Relaxed structures: SrCrNiP2

In SrCrNiP2, one Cr atom in 5 was replaced by Ti or Co. All runs used one cell of 25 atoms, in which the atoms and the lattice relaxed.

SrCrNiP2 (I-4m2), relaxed in r2SCAN:
{"group": "I-4m2", "cell": {"a": 3.811, "c": 11.866}, "sites": [["Cr", "2d", 0, 0.5, 0.75], ["Ni", "2c", 0, 0.5, 0.25], ["P", "4e", 0, 0, 0.3499], ["Sr", "2a", 0, 0, 0]]}

SrCrNiP2 (I-4m2), relaxed in HSE06:
{"group": "I-4m2", "cell": {"a": 3.816, "c": 11.665}, "sites": [["Cr", "2d", 0, 0.5, 0.75], ["Ni", "2c", 0, 0.5, 0.25], ["P", "4e", 0, 0, 0.3488], ["Sr", "2a", 0, 0, 0]]}

Ti substituting for Cr in SrCrNiP2 (I-4m2), 1 in 5, spin-polarized, relaxed in r2SCAN:
{"group": "I-4", "cell": {"a": 8.592, "c": 12.196}, "sites": [["Cr", "8g", 0.1028, 0.2, 0.7488], ["Ni", "2d", 0, 0.5, 0.75], ["Ni", "8g", 0.1002, 0.1969, 0.2513], ["P", "4e", 0, 0, 0.3533], ["P", "8g", 0.0983, 0.7018, 0.8516], ["P", "8g", 0.1015, 0.7032, 0.1403], ["Sr", "2a", 0, 0, 0], ["Sr", "8g", 0.1002, 0.7005, 0.5034], ["Ti", "2c", 0, 0.5, 0.25]]}

Ti substituting for Cr in SrCrNiP2 (I-4m2), 1 in 5, spin-polarized, relaxed in PBEsol:
{"group": "I-4", "cell": {"a": 8.507, "c": 11.758}, "sites": [["Cr", "8g", 0.1007, 0.7993, 0.7498], ["Ni", "2d", 0, 0.5, 0.75], ["Ni", "8g", 0.0995, 0.7994, 0.25], ["P", "4e", 0, 0, 0.3509], ["P", "8g", 0.1007, 0.2994, 0.8515], ["P", "8g", 0.1044, 0.2913, 0.1393], ["Sr", "2a", 0, 0, 0], ["Sr", "8g", 0.0987, 0.298, 0.5019], ["Ti", "2c", 0, 0.5, 0.25]]}

Co substituting for Cr in SrCrNiP2 (I-4m2), 1 in 5, relaxed in r2SCAN:
{"group": "I-4", "cell": {"a": 8.46, "c": 11.951}, "sites": [["Co", "2c", 0, 0.5, 0.25], ["Cr", "8g", 0.0972, 0.8017, 0.7536], ["Ni", "2d", 0, 0.5, 0.75], ["Ni", "8g", 0.1, 0.796, 0.2504], ["P", "4e", 0, 0, 0.3512], ["P", "8g", 0.1, 0.2977, 0.1506], ["P", "8g", 0.1042, 0.3028, 0.8513], ["Sr", "2a", 0, 0, 0], ["Sr", "8g", 0.0989, 0.3018, 0.4975]]}

Co substituting for Cr in SrCrNiP2 (I-4m2), 1 in 5, relaxed in PBEsol:
{"group": "I-4", "cell": {"a": 8.421, "c": 11.676}, "sites": [["Co", "2c", 0, 0.5, 0.25], ["Cr", "8g", 0.0974, 0.8016, 0.7536], ["Ni", "2d", 0, 0.5, 0.75], ["Ni", "8g", 0.1, 0.7968, 0.2506], ["P", "4e", 0, 0, 0.3539], ["P", "8g", 0.0996, 0.2985, 0.1484], ["P", "8g", 0.1042, 0.3025, 0.8536], ["Sr", "2a", 0, 0, 0], ["Sr", "8g", 0.0989, 0.3019, 0.4977]]}

Co substituting for Cr in SrCrNiP2 (I-4m2), 1 in 5, relaxed in HSE06:
{"group": "I-4", "cell": {"a": 8.458, "c": 11.805}, "sites": [["Co", "2c", 0, 0.5, 0.25], ["Cr", "8g", 0.0963, 0.8015, 0.7541], ["Ni", "2d", 0, 0.5, 0.75], ["Ni", "8g", 0.0999, 0.794, 0.2502], ["P", "4e", 0, 0, 0.3497], ["P", "8g", 0.1015, 0.2944, 0.1505], ["P", "8g", 0.1054, 0.3035, 0.8501], ["Sr", "2a", 0, 0, 0], ["Sr", "8g", 0.0989, 0.3026, 0.4967]]}
